Relaxed structures: BiGaTa2Se8

Sheets with different numbers of (100) layers were taken from layered BiGaTa2Se8, stacked as in the bulk. Indices refer to the conventional cell of the ordered crystal (P2). Each sheet stands free in vacuum, and its atoms and in-plane lattice relaxed.

A sheet of BiGaTa2Se8 (P2), 1 layer, unstable to distortion according to a learned potential, relaxed in PBE+D3(BJ) (GPAW):
12
Lattice="7.9343 0 0 0 6.3635 0 0 0 16.2033" pbc="T T F"
Se 6.159 0.841 6.486
Se 1.795 1.157 6.549
Se 0.107 4.291 6.512
Se 3.68 4.462 6.712
Ta 0.155 0 8.102
Ga 4.481 0 8.102
Ta 1.774 3.182 8.102
Bi 5.813 3.182 8.102
Se 3.68 1.902 9.491
Se 0.107 2.073 9.691
Se 1.795 5.207 9.654
Se 6.159 5.522 9.717

A sheet of BiGaTa2Se8 (P2), 2 layers, relaxed in PBE+D3(BJ) (GPAW):
24
Lattice="7.8913 0 0 0 6.3728 0 0 0 22.0804" pbc="T T F"
Se 1.715 1.141 6.41
Se 6.04 0.795 6.49
Se 0.157 4.382 6.478
Se 3.611 4.503 6.7
Bi 5.819 3.18 7.892
Ta 1.812 2.975 7.976
Ta 0.129 6.27 8.232
Ga 4.411 6.369 8.168
Se 3.709 1.984 9.484
Se 0.12 2.128 9.618
Se 1.85 5.232 9.601
Se 6.138 5.467 9.734
Se 6.138 1.066 12.347
Se 1.85 1.301 12.48
Se 0.12 4.405 12.463
Se 3.709 4.549 12.597
Ta 0.129 0.263 13.849
Ga 4.411 0.164 13.912
Ta 1.812 3.558 14.104
Bi 5.819 3.353 14.188
Se 3.611 2.03 15.38
Se 0.157 2.151 15.603
Se 6.04 5.738 15.591
Se 1.715 5.392 15.671
